Computed properties of KAl2NbO6 (R3)

KAl2NbO6 was modelled from LiLa2NbO6 (R3) by replacing La by Lu, then replacing Li by K, then replacing Lu by Al.

Method
r2SCAN: meta-GGA DFT (our DFT code), gave the structure
HSE06: hybrid DFT (our DFT code), at the r2SCAN geometry
PBEsol: plane-wave DFT (our DFT code), relaxed for itself

Computing times, on virtual CPUs of a shared AMD EPYC server
Method | k-points | One run
r2SCAN (our DFT code) | 5×5×5 | 38 s on 1 CPU
PBEsol (our DFT code) | 5×5×5 | 25 s on 1 CPU
r2SCAN+D3(BJ) (our DFT code) | 5×5×5 | 60 s on 1 CPU
OFR2 (VASP) | 5×5×5 | not given
HSE06 (our DFT code) | 3×3×3 | 32 s on 1 CPU
DD-RSH-CAM (our DFT code) | 3×3×3 | 37 s on 1 CPU
HSE06+BSE (VASP) | 5×5×5 | not given
One run is the wall time to compute the 10-atom cell from scratch, at fixed geometry with those k-points, plus any analysis of its bands, orbitals and charges, which differs between methods. One run of DD-RSH-CAM (our DFT code) leaves out the run for its permittivity. The time of a method with +BSE in its name includes its semilocal bands and screening, but not the run whose gap it borrows.

Structure
data_KAl2NbO6
_symmetry_space_group_name_H-M 'R3'
_symmetry_Int_Tables_number 146
_cell_length_a 5.166
_cell_length_b 5.166
_cell_length_c 13.675
_cell_angle_alpha 90
_cell_angle_beta 90
_cell_angle_gamma 120
loop_
_atom_site_label
_atom_site_fract_x
_atom_site_fract_y
_atom_site_fract_z
K1 0 0 0.0345
O1 0.0197 0.5457 0.0581
O2 0.3278 0.025 0.2148
Nb1 0 0 0.4986
Al1 0 0 0.7919
Al2 0 0 0.2931

K has 3 O at 2.42 Å; Nb has 6 O at 1.98 to 2.04 Å; Al has 6 O at 1.84 to 2.08 Å.

Properties
Property | Method and value
Band gap (eV) | r2SCAN gives 3.46, HSE06 gives 4.64, PBEsol gives 3.06
Formation energy (eV/atom) | r2SCAN gives −2.810, PBEsol gives −2.637
Volume per atom (Å³) | r2SCAN gives 10.54, PBEsol gives 10.52
Mean static permittivity | r2SCAN gives 12.9, PBEsol gives 13.1
Bulk modulus (GPa) | PBEsol gives 153
Harmonic-mean electron mass (m_e) | r2SCAN gives 2.042, PBEsol gives 2.007

In r2SCAN the gap is nearly direct; the valence edge is mainly O p; the conduction edge is mainly Nb d. The hybrid DD-RSH-CAM in our DFT code disagrees on the band gap, giving 6.24 eV. Excitons were added by the Bethe-Salpeter equation (HSE06+BSE, in VASP), on PBEsol bands moved rigidly to the gap of HSE06. In tests, such excitons' binding energies lay up to 35% above those of published calculations. The ions are held still. In a polar crystal their screening weakens the real binding, at times severalfold if it is well under 1 eV. The equation's k-mesh and limited bands can put its refractive index 5% off, or 10% near the absorption edge. HSE06's gap is often 1 to 3 eV too narrow in a wide-gap crystal, and about 1 eV in a thin film, which puts the excitons too low by as much, and an index up to 15% too high. In HSE06+BSE, the lowest direct exciton's binding energy is 1.13 eV, the lowest bright exciton's energy is 3.77 eV and the mean refractive index at 589 nm is 2.12. The binding energy counts from the smallest direct gap, and that exciton is dark or weak.

Stability
At 0 K, r2SCAN finds no imaginary vibration at the zone centre.